Relaxed structures: NaAlPb2O6

In NaAlPb2O6, a fraction x of the Pb atoms was replaced by Sn. Every composition used one cell of 10 atoms with 2 of these sites, and the atoms and the lattice relaxed.

NaAlPb2O6 (R3), relaxed in SCAN (VASP):
{"group": "R3", "cell": {"a": 5.397, "c": 14.45}, "sites": [["Al", "3a", 0, 0, 0.5165], ["Na", "3a", 0, 0, 0.0031], ["O", "9b", 0.0399, 0.3469, 0.1169], ["O", "9b", 0.0635, 0.6717, 0.2705], ["Pb", "3a", 0, 0, 0.2176], ["Pb", "3a", 0, 0, 0.7236]]}

NaAlSnPbO6 (R3), relaxed in SCAN (VASP):
{"group": "R3", "cell": {"a": 5.285, "c": 14.503}, "sites": [["Al", "3a", 0, 0, 0.5193], ["Na", "3a", 0, 0, 0.9985], ["O", "9b", 0.0352, 0.3365, 0.1203], ["O", "9b", 0.0665, 0.6935, 0.2707], ["Pb", "3a", 0, 0, 0.7214], ["Sn", "3a", 0, 0, 0.2107]]}

NaAlSn2O6 (R3), relaxed in SCAN (VASP):
{"group": "R3", "cell": {"a": 5.228, "c": 14.113}, "sites": [["Al", "3a", 0, 0, 0.5166], ["Na", "3a", 0, 0, 0.9967], ["O", "9b", 0.0155, 0.3363, 0.1197], ["O", "9b", 0.0739, 0.6998, 0.2744], ["Sn", "3a", 0, 0, 0.2102], ["Sn", "3a", 0, 0, 0.717]]}
